Crystal record: Zr2HfSn2Se10 (P3m1)

Zr2HfSn2Se10 was derived from Zr2TiSn2Se10 (P3m1; itself made from SnSe2 by substitution) by replacing Ti by Hf.

We optimised the atoms and lattice with plane-wave r2SCAN+rVV10 in VASP, keeping the symmetry. We then ran the hybrid HSE06 (VASP) on the result. For comparison we relaxed it with rev-vdW-DF2 (VASP).

Computing times, on virtual CPUs of a shared Intel Xeon server
Method | k-points | One run
r2SCAN+rVV10 (VASP) | 10×10×1 | 4 min on 8 CPUs
rev-vdW-DF2 (VASP) | 10×10×1 | 2.1 min on 8 CPUs
revTPSS (VASP) | 10×10×1 | 38 min on 2 CPUs
v2-sregTM (VASP) | 10×10×1 | 4.7 min on 2 CPUs
HSE06 (VASP) | 10×10×1 | 50 min on 16 CPUs
HSE03 (VASP) | 4×4×1 | 8.4 min on 16 CPUs
One run is the wall time to compute the 15-atom cell from scratch, at fixed geometry with those k-points, plus any analysis of its bands, orbitals and charges, which differs between methods. HSE06 (VASP) takes its exact exchange from every second k-point along each axis. Semilocal runs correct the energies, forces and stresses of HSE03 (VASP) for a coarse k-mesh, and a single run's time leaves them out.

The crystal is trigonal (P3m1). Its primitive cell in POSCAR format:
Zr2HfSn2Se10
1.0
3.2887 0 -1.8987
-3.2887 0 -1.8987
0 31.1202 0
Hf Se Zr Sn
1 10 2 2
Direct
0 0 0.2014
0.6667 0.3333 0.152
0.3333 0.6667 0.0519
0.6667 0.3333 0.3496
0.3333 0.6667 0.2507
0.6667 0.3333 0.5484
0.3333 0.6667 0.4503
0.6667 0.3333 0.748
0.3333 0.6667 0.6491
0.6667 0.3333 0.9498
0.3333 0.6667 0.85
0 0 0.4
0 0 0.5987
0 0 0.0009
0 0 0.799

Hf has 6 Se at 2.68 Å; Zr has 6 Se at 2.69 to 2.70 Å; Sn has 6 Se at 2.71 Å.

Property | r2SCAN+rVV10 | HSE06 | rev-vdW-DF2
Band gap (eV) | 0.66 | 1.04 | 0.25
Formation energy (eV/atom) | −1.116 | n/a | −0.949
Volume per atom (Å³) | 25.91 | n/a | 25.62
Harmonic-mean electron mass (m_e) | 0.463 | n/a | n/a
Harmonic-mean hole mass (m_e) | 0.31 | n/a | n/a

In r2SCAN+rVV10 the gap is indirect; the valence edge is mainly Se p; the conduction edge is mainly Zr d, Se p and Sn s.